Relaxed structures: GaAlO3

One point defect at a time was put into GaAlO3: Ga-on-Al antisite (6-fold site); Ga vacancy (6-fold site); Al-on-Ga antisite (4-fold site). The perfect cell has 30 atoms. Its lattice was held, and the atoms relaxed.

A neutral Ga-on-Al antisite (6-fold site) in GaAlO3 (Cm), 30-atom cell, relaxed in PBE (VASP):
30
Lattice="-1.382 3.0114 5.6256 -4.7106 1.5057 -5.6162 -6.0927 -4.5171 0.0094" pbc="T T T"
O -5.122 0.005 -4.18
Ga -9.318 -1.505 -3.867
O -7.382 -1.507 -3.204
O -9.47 0.06 -2.473
O -3.377 1.448 -2.472
Ga -7.587 -3.015 -1.752
Ga -7.591 0.007 -1.756
O -5.691 0.006 -1.453
O -5.67 3.003 -1.477
Ga -4.681 -1.495 -1.141
Ga -10.775 -0.007 -1.124
Ga -4.675 1.501 -1.11
O -7.954 -1.501 -0.551
O -1.834 -0.013 -0.556
O -7.926 1.513 -0.533
O -4.258 -1.439 0.645
O -10.354 -0.067 0.661
O -4.301 1.506 0.684
Al -7.477 -1.495 1.172
Al -1.377 -0.012 1.17
Al -7.43 1.507 1.183
O -6.563 -3.009 1.418
O -6.51 -0.007 1.446
Al -4.61 0.014 1.788
Al -4.609 2.997 1.795
O -8.813 -1.509 2.401
O -2.723 0.005 2.389
O -4.768 1.504 3.123
Ga -2.871 1.503 3.852
O -7.064 0.001 4.202

A neutral Ga vacancy (6-fold site) in GaAlO3 (Cm), 30-atom cell, spin-polarized, relaxed in PBE (VASP):
29
Lattice="-1.382 3.0114 5.6256 -4.7106 1.5057 -5.6162 -6.0927 -4.5171 0.0094" pbc="T T T"
O -5.064 0.004 -4.176
Al -9.239 -1.53 -3.788
O -7.429 -1.316 -3.352
O -3.453 1.52 -2.616
O -9.482 0.014 -2.51
Ga -7.548 -0.043 -1.815
O -5.643 3.011 -1.473
O -5.653 0.005 -1.429
Ga -4.578 1.506 -1.151
Ga -4.683 -1.527 -1.148
Ga -10.755 0.015 -1.133
O -7.879 1.5 -0.561
O -8.083 -1.286 -0.433
O -2.036 -0.218 -0.422
O -4.348 -1.494 0.671
O -10.323 -0.004 0.659
O -4.339 1.491 0.677
Al -7.465 -1.501 1.228
Al -1.343 -0.022 1.212
Al -7.426 1.529 1.167
O -6.479 -3.013 1.343
O -6.517 0.005 1.567
Al -4.584 0.009 1.822
Al -4.555 3.029 1.83
O -2.745 2.828 2.321
O -2.705 0.003 2.399
O -4.773 1.473 3.128
Ga -2.85 1.553 3.836
O -7.123 -0.01 4.18

A neutral Al-on-Ga antisite (4-fold site) in GaAlO3 (Cm), 30-atom cell, relaxed in PBE (VASP):
30
Lattice="-1.382 3.0114 5.6256 -4.7106 1.5057 -5.6162 -6.0927 -4.5171 0.0094" pbc="T T T"
O -5.131 -0.007 -4.172
Al -9.329 -1.503 -3.819
O -7.434 -1.507 -3.232
O -9.473 0.001 -2.484
O -3.415 1.507 -2.437
Ga -7.599 -3.011 -1.759
Ga -7.57 0.006 -1.765
O -5.644 0.059 -1.441
O -5.641 2.955 -1.436
Ga -4.682 -1.494 -1.133
Ga -10.771 -0.012 -1.107
Al -4.681 1.506 -1.128
O -1.813 -0.011 -0.555
O -7.91 -1.496 -0.542
O -7.935 1.507 -0.548
O -4.323 1.506 0.611
O -4.309 -1.507 0.672
O -10.412 -0.001 0.704
Al -7.444 -1.502 1.184
Al -1.346 -0.002 1.173
Al -7.454 1.504 1.177
O -6.511 0.004 1.447
O -6.513 -3.009 1.455
Al -4.608 0.012 1.759
Al -4.614 2.994 1.773
O -8.818 -1.51 2.386
O -2.722 0.006 2.368
O -4.763 1.506 3.112
Ga -2.855 1.501 3.848
O -7.062 -0.003 4.17
